Relaxed structures: CdSnS2

One point defect at a time was put into CdSnS2: Sn vacancy; H interstitial. The perfect cell has 32 atoms. Its lattice was held, and the atoms relaxed.

CdSnS2 (P4/mmm), relaxed in r2SCAN+D3(BJ):
{"group": "P4/mmm", "cell": {"a": 3.957, "c": 5.58}, "sites": [["Cd", "1b", 0, 0, 0.5], ["S", "1a", 0, 0, 0], ["S", "1d", 0.5, 0.5, 0.5], ["Sn", "1c", 0.5, 0.5, 0]]}

A neutral Sn vacancy in CdSnS2 (P4/mmm), 32-atom cell, relaxed in r2SCAN+D3(BJ):
{"group": "I4/mmm", "cell": {"a": 11.192, "c": 11.16}, "sites": [["Cd", "16n", 0, 0.2443, 0.2542], ["S", "4d", 0, 0.5, 0.25], ["S", "4e", 0, 0, 0.2455], ["S", "8f", 0.25, 0.25, 0.25], ["S", "8i", 0, 0.2484, 0], ["S", "8j", 0, 0.2518, 0.5], ["Sn", "2a", 0, 0, 0], ["Sn", "4c", 0, 0.5, 0], ["Sn", "8h", 0.2444, 0.2444, 0.5]]}

A neutral Sn vacancy in CdSnS2 (P4/mmm), 32-atom cell, relaxed in rVV10:
{"group": "I4/mmm", "cell": {"a": 11.425, "c": 11.396}, "sites": [["Cd", "16n", 0, 0.2444, 0.2457], ["S", "4d", 0, 0.5, 0.25], ["S", "4e", 0, 0, 0.2555], ["S", "8f", 0.25, 0.25, 0.25], ["S", "8i", 0, 0.2518, 0], ["S", "8j", 0, 0.2481, 0.5], ["Sn", "2b", 0, 0, 0.5], ["Sn", "4c", 0, 0.5, 0], ["Sn", "8h", 0.244, 0.244, 0]]}

A neutral H interstitial in CdSnS2 (P4/mmm), 32-atom cell, relaxed in r2SCAN+D3(BJ):
33
Lattice="7.9143 0 -5.5799 0.0001 -7.9143 -5.58 -7.9142 0 -5.5801" pbc="T T T"
Sn 1.537 -4.003 -12.551
S -0.417 -5.933 -12.544
S 3.469 -6.159 -12.22
Cd -4.446 -6.241 -9.894
S 1.603 -3.887 -9.87
S 5.334 -3.887 -9.87
S -2.01 -3.816 -9.921
S 1.308 -7.787 -9.676
S 5.629 -7.787 -9.675
Cd -0.459 -5.903 -9.719
Cd 7.396 -5.903 -9.719
Cd -4.446 -2.735 -9.724
Cd -0.383 -1.867 -9.749
S 1.582 -0.095 -9.671
Cd 3.469 -5.94 -9.65
Cd 3.469 -2.042 -9.622
H -4.446 -4.74 -9.032
S -4.446 -1.897 -7.269
S -0.56 -5.933 -6.964
S 3.469 -5.873 -6.96
Sn -2.514 -4.003 -6.971
Sn 1.371 -3.948 -6.964
Sn 5.566 -3.948 -6.964
S -0.612 -2.001 -6.995
S 7.549 -2.001 -6.995
Sn -2.471 -0.024 -7.02
Sn 1.518 -0.037 -6.833
Sn 5.419 -0.037 -6.833
S 3.469 -2.056 -6.713
S 1.033 -3.816 -4.341
Cd -0.594 -1.867 -4.169
S -2.559 -0.095 -4.091
Sn 1.494 -0.024 -1.44

A neutral H interstitial in CdSnS2 (P4/mmm), 32-atom cell, relaxed in rVV10:
33
Lattice="8.0784 0 -5.6978 0.0001 -8.0784 -5.6979 -8.0783 0 -5.698" pbc="T T T"
S -0.476 -6.077 -12.791
Sn 1.518 -4.069 -12.789
S 3.541 -6.158 -12.548
Cd -4.538 -6.449 -10.123
S 1.649 -3.967 -9.987
S 5.432 -3.967 -9.987
S -2.03 -3.898 -10.016
S 1.311 -7.924 -9.908
S 5.77 -7.924 -9.908
Cd 3.541 -6.055 -9.91
Cd -0.448 -6 -9.922
Cd 7.529 -6 -9.922
Cd -4.538 -2.748 -9.932
Cd 3.541 -2.097 -9.883
Cd -0.407 -1.909 -9.949
S 1.627 -0.15 -9.907
H -4.538 -4.834 -9.49
S -4.538 -2.022 -7.436
S 3.54 -6.064 -7.156
Sn -2.51 -0.032 -7.182
S -0.521 -6.077 -7.093
Sn -2.515 -4.069 -7.091
Sn 1.447 -4.041 -7.084
Sn 5.634 -4.041 -7.084
S -0.537 -2.017 -7.114
S 7.618 -2.017 -7.114
Sn 1.545 -0.012 -6.999
Sn 5.536 -0.012 -6.999
S 3.54 -2.074 -6.763
S 1.032 -3.898 -4.318
Cd -0.59 -1.909 -4.251
S -2.625 -0.15 -4.209
Sn 1.513 -0.032 -1.484
